Crystal record: ScPt2Sn (P63/mmc)

The starting structure is a calculated one from the Alexandria database (agm002314291).

Method
The geometry is from r2SCAN (our DFT code, 500 eV cutoff) under symmetry constraints. Values from PBEsol (our DFT code) follow a separate relaxation.

Computing times, on virtual CPUs of a shared AMD EPYC server
Method | k-points | One run
r2SCAN (our DFT code) | 9×9×4 | 41 s on 1 CPU
PBEsol (our DFT code) | 9×9×4 | 29 s on 1 CPU
r2SCAN+D3(BJ)-ATM (our DFT code) | 9×9×4 | 29 s on 1 CPU
TM (VASP) | 9×9×4 | not given
HSE06 (our DFT code) | 7×7×3 | 50 s on 4 CPUs
One run is the wall time to compute the 8-atom cell from scratch, at fixed geometry with those k-points, plus any analysis of its bands, orbitals and charges, which differs between methods.

The resistivity is only the part that phonons cause in a perfect, ordered crystal, by the Boltzmann equation with harmonic phonons and no thermal expansion. In tests, half of 74 compounds measured 1.1 to 2 times r2SCAN's value, or 1.2 to 2.1 times PBEsol's, in part from their defects. A quarter measured more, carbides often several times as much, and a few about a third less than was computed. Spin-orbit coupling is left out, and can matter with Pt: in tests with Ta, W, Re, Ir and Pt, leaving it out put the resistivity 4 to 36% low. The mean over directions is the inverse of the mean conductivity, and is near a polycrystal's value.

Structure
The crystal is hexagonal (P63/mmc). Its primitive cell in extended XYZ format, in Å:
8
Lattice="4.4456 0 0 -2.2228 3.85 0 0 0 8.7129" pbc="T T T"
Sc 0 2.567 2.178
Sc 2.223 1.283 6.535
Sn 0 0 0
Sn 0 0 4.356
Pt 0 2.567 5.147
Pt 2.223 1.283 3.566
Pt 2.223 1.283 0.791
Pt 0 2.567 7.922

Properties
Formation energy (eV/atom): r2SCAN gives −1.024, PBEsol gives −0.964
Volume per atom (Å³): r2SCAN gives 18.64, PBEsol gives 18.32
Resistivity from phonons at 300 K (mean over directions), in μΩ cm: r2SCAN gives 18.7, PBEsol gives 20.4
Bulk modulus (GPa): PBEsol gives 161

It has no band gap in r2SCAN, and the states at the Fermi level are mainly Sc d, Sn p and Pt d. It has none in HSE06 either.

Stability
At 0 K, r2SCAN finds no imaginary vibration in a supercell of 256 atoms.